Triclinic C4H24Cl2N8NiO8Se4 from first principles

This crystal was derived from C4H24Cl2N8NiO8S4 (P-1) by replacing S by Se.

How was it computed?
We optimised the atoms and lattice with plane-wave rVV10 in our DFT code, keeping the symmetry. We then ran the hybrid HSE06 (VASP) on the result.

Computing times, on virtual CPUs of a shared AMD EPYC server
Method | k-points | One run
rVV10 (our DFT code) | 3×3×3 | 92 s on 2 CPUs
r2SCAN+rVV10 (VASP) | 3×3×3 | not given
MGGAC (VASP) | 3×3×3 | not given
revPBE0 (our DFT code) | 2×2×2 | 92 s on 6 CPUs
HSE06 (VASP) | 2×2×2 | not given
PBEsol+DMFT (w2dynamics) | 4×4×4 | not given
One run is the wall time to compute the 51-atom cell from scratch, at fixed geometry with those k-points, plus any analysis of its bands, orbitals and charges, which differs between methods. Semilocal runs correct the energies, forces and stresses of HSE06 (VASP) for a coarse k-mesh, and a single run's time leaves them out. DMFT's k-points and times are for primitive cells, which can have fewer atoms, and one run covers its bands and all the iterations of its loop.

The formation energy's elemental references include diamond-cubic C. The HSE06 k-mesh is coarse, which can put its gap about 0.1 eV off. The spins were started parallel, and another order may lie lower.

Where are the atoms?
The crystal is triclinic (P-1). Its primitive cell in POSCAR format:
C4H24Cl2N8NiO8Se4
1.0
8.1076 0.155 0.1538
3.7408 7.9769 0.4131
2.133 2.0378 8.4076
H C N O Se Cl Ni
24 4 8 8 4 2 1
Direct
0.5939 0.5997 0.4159
0.4061 0.4003 0.5841
0.7558 0.3751 0.4197
0.2442 0.6249 0.5803
0.8254 0.5628 0.3093
0.1746 0.4372 0.6908
0.8235 0.3875 0.9542
0.1765 0.6125 0.0458
0.6612 0.2085 0.1053
0.3388 0.7915 0.8947
0.7974 0.1281 0.2487
0.2026 0.8719 0.7513
0.6359 0.7354 0.613
0.3641 0.2646 0.387
0.8071 0.6705 0.7432
0.1929 0.3295 0.2568
0.8599 0.7512 0.5223
0.1401 0.2488 0.4777
0.8502 0.1036 0.7025
0.1498 0.8964 0.2975
0.6561 0.063 0.953
0.3439 0.937 0.047
0.784 0.8498 0.9876
0.216 0.1502 0.0124
0.7134 0.5142 0.3522
0.2866 0.4858 0.6478
0.7542 0.7546 0.6284
0.2458 0.2454 0.3716
0.8271 0.3407 0.0784
0.1729 0.6593 0.9216
0.7913 0.1842 0.1262
0.2087 0.8158 0.8738
0.8356 0.9842 0.758
0.1644 0.0158 0.242
0.7869 0.9721 0.9269
0.2131 0.0279 0.0731
0.4311 0.5 0.2074
0.5689 0.5 0.7926
0.6178 0.7184 0.0171
0.3822 0.2816 0.9829
0.4453 0.045 0.7524
0.5547 0.955 0.2476
0.6732 0.1368 0.47
0.3268 0.8632 0.53
0.6265 0.5317 0.158
0.3735 0.4683 0.842
0.6541 0.994 0.6489
0.3459 0.006 0.3511
0.0053 0.7558 0.2448
0.9947 0.2442 0.7552
0 0 0

What does the calculation predict?
Property | rVV10 | HSE06
Band gap (eV) | 1.33 | 4.09
Formation energy (eV/atom) | −0.210 | n/a
Spin moment per atom (μB) | 0.04 | 0.04
Volume per atom (Å³) | 10.41 | n/a

In rVV10 the valence edge is mainly Ni d and N p; the conduction edge is mainly Ni d. Dynamical mean-field theory (PBEsol+DMFT in w2dynamics; U = 8.9 eV and J = 0.93 eV on Ni d; a static U of 4 eV on Cl p and 6 eV on N p and 8 eV on O p and 3 eV on Se p) describes the paramagnet at 600 K. Such results depend on U and J, and a gap is typically 0.6 eV off. The paramagnet is an insulator, whose states are 43% Ni d just below the gap and 1% just above. It has a gap of about 3.2 eV and unscreened d moments of up to 1.8 μB.

What is known of its stability?
At 0 K, rVV10 finds no imaginary vibration at the zone centre.